Orthorhombic LaBrI2 from first principles

The starting structure is a calculated one, made by putting other elements into a structure from the Materials Project or the Crystallography Open Database and relaxing it with the learned potential PET-OMat.

Method
Structure relaxed by HSE06+D3 in the program VASP. Relaxed separately: r2SCAN+D3(BJ) (our DFT code) and the machine-learned potential MACE-MPA-0+D3(BJ).

Computing times, on virtual CPUs of a shared AMD EPYC server
Method | k-points | One run
HSE06+D3 (VASP) | 4×4×2 | not given
r2SCAN+D3(BJ) (our DFT code) | 6×6×3 | 52 s on 1 CPU
rMS-RPBEl (VASP) | 6×6×3 | not given
HSE12s (our DFT code) | 4×4×2 | 53 s on 2 CPUs
MACE-MPA-0+D3(BJ) | n/a | under 1 s on 1 CPU
One run is the wall time to compute the 8-atom cell from scratch, at fixed geometry with those k-points, plus any analysis of its bands, orbitals and charges, which differs between methods. Semilocal runs correct the energies, forces and stresses of HSE06+D3 (VASP) for a coarse k-mesh, and a single run's time leaves them out.

Spin-orbit coupling is left out of the properties listed below, though the crystal holds I. The formation energy's elemental references include the Br2 molecule and the I2 molecule. HSE06+D3 (VASP): In tests on layered crystals, this functional mostly had a layer's own lattice within 1%, but put the layers 2 to 3% too far apart. The HSE06+D3 k-mesh is coarse, which can put its gap about 0.05 eV off.

Structure
Orthorhombic, Cmcm (No. 63), with a = 4.345 Å, b = 14.157 Å, c = 9.942 Å
Br 4c (0, 0.4001, 1/4)
I 8f (0, 0.1422, 0.064)
La 4c (0, 0.2409, 3/4)

La has 2 Br at 2.95 and 6 I at 3.30 to 3.42 Å.

Stability
At 0 K, rVV10 in our DFT code finds no imaginary vibration at the zone centre.

Properties
Band gap (eV): HSE06+D3 gives 3.34, r2SCAN+D3(BJ) gives 2.66
Formation energy (eV/atom): r2SCAN+D3(BJ) gives −2.208, MACE-MPA-0+D3(BJ) gives −2.071
Volume per atom (Å³): HSE06+D3 gives 38.22, r2SCAN+D3(BJ) gives 37.34, MACE-MPA-0+D3(BJ) gives 36.94
Bulk modulus (GPa): MACE-MPA-0+D3(BJ) gives 15
Harmonic-mean electron mass (m_e): r2SCAN+D3(BJ) gives 2.008
Harmonic-mean hole mass (m_e): r2SCAN+D3(BJ) gives 0.73

In HSE06+D3 the gap is indirect; the valence edge is mainly I p and Br p. r2SCAN+D3(BJ) in the program GPAW has no result, as it didn't converge within the allowed steps.